Sc3Ru2Au (P4/mmm)

The starting structure is a calculated one from the Open Quantum Materials Database.

Method
We optimised the atoms and lattice with plane-wave r2SCAN in our DFT code, keeping the symmetry. For comparison we relaxed it with PBEsol (our DFT code) and the machine-learned potential MACE-MPA-0.

Computing times, on virtual CPUs of a shared AMD EPYC server
Method | k-points | One run
r2SCAN (our DFT code) | 11×11×4 | 33 s on 1 CPU
r2SCAN (VASP) | 11×11×4 | not given
PBEsol (our DFT code) | 11×11×4 | 27 s on 1 CPU
MGGAC (VASP) | 11×11×4 | not given
r2SCAN+SOC (our DFT code) | 11×11×4 | 46 s on 2 CPUs
HSE06 (our DFT code) | 10×10×4 | 39 s on 6 CPUs
HISS (our DFT code) | 10×10×4 | 42 s on 6 CPUs
MACE-MPA-0 | n/a | under 1 s on 1 CPU
One run is the wall time to compute the 6-atom cell from scratch, at fixed geometry with those k-points, plus any analysis of its bands, orbitals and charges, which differs between methods.

The density of states is a broadened average over interpolated bands, and can be 20% or more from the value at the Fermi level itself.

Structure
The crystal is tetragonal (P4/mmm). Its primitive cell in POSCAR format:
Sc3Ru2Au
1.0
3.2671 0 0
0 3.2671 0
0 0 9.6727
Sc Ru Au
3 2 1
Direct
0 0 0
0 0 0.316
0 0 0.684
0.5 0.5 0.1667
0.5 0.5 0.8333
0.5 0.5 0.5

Properties
Formation energy (eV/atom): r2SCAN gives −0.771, PBEsol gives −0.691, MACE-MPA-0 gives −0.702
Volume per atom (Å³): r2SCAN gives 17.21, PBEsol gives 16.77, MACE-MPA-0 gives 17.56
Bulk modulus (GPa): PBEsol gives 142, MACE-MPA-0 gives 119
Density of states at E_F (states/eV per atom): r2SCAN gives 0.37, PBEsol gives 0.40
Shear modulus (GPa): PBEsol gives 58, MACE-MPA-0 gives 55
Debye temperature from elasticity (K): PBEsol gives 334, MACE-MPA-0 gives 327
Highest phonon at Γ (cm⁻¹): PBEsol gives 316, MACE-MPA-0 gives 289

It has no band gap in r2SCAN. It has none in HSE06 or HISS either.

Stability
At 0 K, PBEsol finds no imaginary vibration at the zone centre.